Sr2MoO5 (C2)

This crystal was modelled from Ca2MoO5 (C2) by replacing Ca by Sr.

The geometry is from HSE06 (VASP, 520 eV cutoff) under symmetry constraints. Single-point runs followed with MGGAC (VASP). Values from r2SCAN (VASP) and the machine-learned potential CHGNet 0.3.0 follow a separate relaxation.

Computing times, on virtual CPUs of a shared AMD EPYC server
Method | k-points | One run
HSE06 (VASP) | 4×4×3 | 21 min on 16 CPUs
r2SCAN (VASP) | 6×6×5 | 5.6 min on 6 CPUs
MGGAC (VASP) | 6×6×5 | 5.1 min on 2 CPUs
HSE06+BSE (VASP) | 6×6×5 | 30 min on 16 CPUs
CHGNet 0.3.0 | n/a | under 1 s on 1 CPU
One run is the wall time to compute the 8-atom cell from scratch, at fixed geometry with those k-points, plus any analysis of its bands, orbitals and charges, which differs between methods. Semilocal runs correct the energies, forces and stresses of HSE06 (VASP) for a coarse k-mesh, and a single run's time leaves them out. The time of a method with +BSE in its name includes its semilocal bands and screening, but not the run whose gap it borrows.

MGGAC is a meta-GGA whose exchange comes from a model hole and depends on the kinetic energy density alone. The HSE06 k-mesh is coarse, which can put its gap about 0.05 eV off.

The crystal is monoclinic (C2). Its primitive cell in JSON:
{"lattice_angstrom": [[-2.3527, -5.3819, 0.0575], [2.3527, -5.3819, 0.0575], [0.0, 3.6865, 5.4689]], "species": ["O", "O", "O", "O", "O", "Sr", "Sr", "Mo"], "fractional": [[0.5549, 0.4451, 0.0], [0.0703, 0.0096, 0.3011], [0.9904, 0.9297, 0.6989], [0.1932, 0.2152, 0.1238], [0.7848, 0.8068, 0.8762], [0.1938, 0.2158, 0.7418], [0.7842, 0.8062, 0.2582], [0.9279, 0.0721, 0.0]]}

Sr has 6 O at 2.44 to 2.67 Å; Mo has 5 O at 1.76 to 1.90 Å.

Property | Method and value
Band gap (eV) | HSE06 gives 4.49, r2SCAN gives 3.31, MGGAC gives 3.52
Formation energy (eV/atom) | HSE06 gives −2.620, r2SCAN gives −2.806
Volume per atom (Å³) | HSE06 gives 17.44, r2SCAN gives 17.36, CHGNet 0.3.0 gives 17.99
Bulk modulus (GPa) | CHGNet 0.3.0 gives 50

In HSE06 the gap is direct. Excitons were added by the Bethe-Salpeter equation (HSE06+BSE, in VASP), on r2SCAN bands moved rigidly to the gap of HSE06. In tests, such excitons' binding energies lay 10 to 90% above those of published calculations. The ions are held still. In a polar crystal their screening weakens the real binding, at times severalfold if it is well under 1 eV. HSE06's gap is often 1 to 3 eV too narrow in a wide-gap crystal, and about 1 eV in a thin film, which puts the excitons too low by as much, and an index up to 15% too high. In HSE06+BSE, the lowest direct exciton's binding energy is 2.08 eV and the lowest bright exciton's energy is 2.95 eV. The binding energy counts from the smallest direct gap, and that exciton is dark or weak.

At 0 K, CHGNet 0.3.0 finds no imaginary vibration in a supercell of 64 atoms.